Relaxed structures: YScInN3

One point defect at a time was put into YScInN3: Sc vacancy; Li interstitial. The perfect cell has 24 atoms. Its lattice was held, and the atoms relaxed.

A neutral Sc vacancy in YScInN3 (P3m1), 24-atom cell, spin-polarized, relaxed in PBEsol (VASP):
{"group": "P3m1", "cell": {"a": 6.644, "c": 7.95}, "sites": [["In", "1b", "1/3", "2/3", 0.663], ["In", "3d", 0.3235, 0.1618, 0.681], ["N", "1a", 0, 0, 0.5029], ["N", "1b", "1/3", "2/3", 0.1547], ["N", "1c", "2/3", "1/3", 0.8434], ["N", "3d", 0.0031, 0.5015, 0.5057], ["N", "3d", 0.1768, 0.3536, 0.8335], ["N", "3d", 0.359, 0.1795, 0.1639], ["Sc", "3d", 0.5023, 0.0046, 0.9939], ["Y", "1c", "2/3", "1/3", 0.3444], ["Y", "3d", 0.1644, 0.3288, 0.3218]]}

A neutral Li interstitial in YScInN3 (P3m1), 24-atom cell, relaxed in PBEsol (VASP):
{"group": "P3m1", "cell": {"a": 6.644, "c": 7.95}, "sites": [["In", "1c", "2/3", "1/3", 0.6726], ["In", "3d", 0.168, 0.3359, 0.6855], ["Li", "1a", 0, 0, 0.0891], ["N", "1a", 0, 0, 0.8512], ["N", "1b", "1/3", "2/3", 0.5175], ["N", "1c", "2/3", "1/3", 0.1587], ["N", "3d", 0.1636, 0.3272, 0.1641], ["N", "3d", 0.337, 0.1685, 0.5187], ["N", "3d", 0.5, 0, 0.8506], ["Sc", "1b", "1/3", "2/3", 0.009], ["Sc", "3d", 0.3607, 0.1804, 0.9959], ["Y", "1a", 0, 0, 0.373], ["Y", "3d", 0.002, 0.501, 0.3388]]}
